Relaxed structures: Hg3ZnTe4

Biaxial strain was applied to Hg3ZnTe4 in the (001) plane. Positive strain is tensile. The atoms and the rest of the lattice relaxed, so that the only stress is the imposed one.

Hg3ZnTe4 (P-4m2), relaxed in PBE (GPAW):
{"group": "P-4m2", "cell": {"a": 4.602, "c": 13.112}, "sites": [["Hg", "1c", 0.5, 0.5, 0.5], ["Hg", "2e", 0, 0, 0.2401], ["Te", "2g", 0, 0.5, 0.1093], ["Te", "2g", 0, 0.5, 0.63], ["Zn", "1b", 0.5, 0.5, 0]]}

Hg3ZnTe4 (P-4m2), relaxed in r2SCAN (GPAW):
{"group": "P-4m2", "cell": {"a": 4.549, "c": 12.973}, "sites": [["Hg", "1c", 0.5, 0.5, 0.5], ["Hg", "2e", 0, 0, 0.2397], ["Te", "2g", 0, 0.5, 0.1088], ["Te", "2g", 0, 0.5, 0.6302], ["Zn", "1b", 0.5, 0.5, 0]]}

Hg3ZnTe4 (P-4m2), relaxed in AM05 (SIESTA):
{"group": "P-4m2", "cell": {"a": 4.586, "c": 13.026}, "sites": [["Hg", "1c", 0.5, 0.5, 0.5], ["Hg", "2e", 0, 0, 0.241], ["Te", "2g", 0, 0.5, 0.1111], ["Te", "2g", 0, 0.5, 0.6294], ["Zn", "1b", 0.5, 0.5, 0]]}

Hg3ZnTe4 (P-4m2), -1.2% biaxial strain in the (001) plane, relaxed in LDA (VASP):
{"group": "P-4m2", "cell": {"a": 4.424, "c": 12.934}, "sites": [["Hg", "1c", 0.5, 0.5, 0.5], ["Hg", "2e", 0, 0, 0.2401], ["Te", "2g", 0, 0.5, 0.1095], ["Te", "2g", 0, 0.5, 0.63], ["Zn", "1b", 0.5, 0.5, 0]]}

Hg3ZnTe4 (P-4m2), +1.2% biaxial strain in the (001) plane, relaxed in LDA (VASP):
{"group": "P-4m2", "cell": {"a": 4.531, "c": 12.521}, "sites": [["Hg", "1c", 0.5, 0.5, 0.5], ["Hg", "2e", 0, 0, 0.2399], ["Te", "2g", 0, 0.5, 0.1092], ["Te", "2g", 0, 0.5, 0.6301], ["Zn", "1b", 0.5, 0.5, 0]]}

Hg3ZnTe4 (P-4m2), +2.4% biaxial strain in the (001) plane, relaxed in LDA (VASP):
{"group": "P-4m2", "cell": {"a": 4.585, "c": 12.301}, "sites": [["Hg", "1c", 0.5, 0.5, 0.5], ["Hg", "2e", 0, 0, 0.2398], ["Te", "2g", 0, 0.5, 0.1091], ["Te", "2g", 0, 0.5, 0.6301], ["Zn", "1b", 0.5, 0.5, 0]]}

Hg3ZnTe4 (P-4m2), +2.4% biaxial strain in the (001) plane, relaxed in PBE (GPAW):
{"group": "P-4m2", "cell": {"a": 4.712, "c": 12.702}, "sites": [["Hg", "1c", 0.5, 0.5, 0.5], ["Hg", "2e", 0, 0, 0.24], ["Te", "2g", 0, 0.5, 0.1092], ["Te", "2g", 0, 0.5, 0.63], ["Zn", "1b", 0.5, 0.5, 0]]}

Hg3ZnTe4 (P-4m2), +2.4% biaxial strain in the (001) plane, relaxed in r2SCAN (GPAW):
{"group": "P-4m2", "cell": {"a": 4.658, "c": 12.559}, "sites": [["Hg", "1c", 0.5, 0.5, 0.5], ["Hg", "2e", 0, 0, 0.2395], ["Te", "2g", 0, 0.5, 0.1085], ["Te", "2g", 0, 0.5, 0.6303], ["Zn", "1b", 0.5, 0.5, 0]]}

Hg3ZnTe4 (P-4m2), +2.4% biaxial strain in the (001) plane, relaxed in AM05 (SIESTA):
{"group": "P-4m2", "cell": {"a": 4.696, "c": 12.605}, "sites": [["Hg", "1c", 0.5, 0.5, 0.5], ["Hg", "2e", 0, 0, 0.2406], ["Te", "2g", 0, 0.5, 0.1107], ["Te", "2g", 0, 0.5, 0.6296], ["Zn", "1b", 0.5, 0.5, 0]]}

Hg3ZnTe4 (P-4m2), +2.4% biaxial strain in the (001) plane, other dimensions held, relaxed in LDA (VASP):
{"group": "P-4m2", "cell": {"a": 4.585, "c": 12.73}, "sites": [["Hg", "1c", 0.5, 0.5, 0.5], ["Hg", "2e", 0, 0, 0.2403], ["Te", "2g", 0, 0.5, 0.1098], ["Te", "2g", 0, 0.5, 0.6299], ["Zn", "1b", 0.5, 0.5, 0]]}
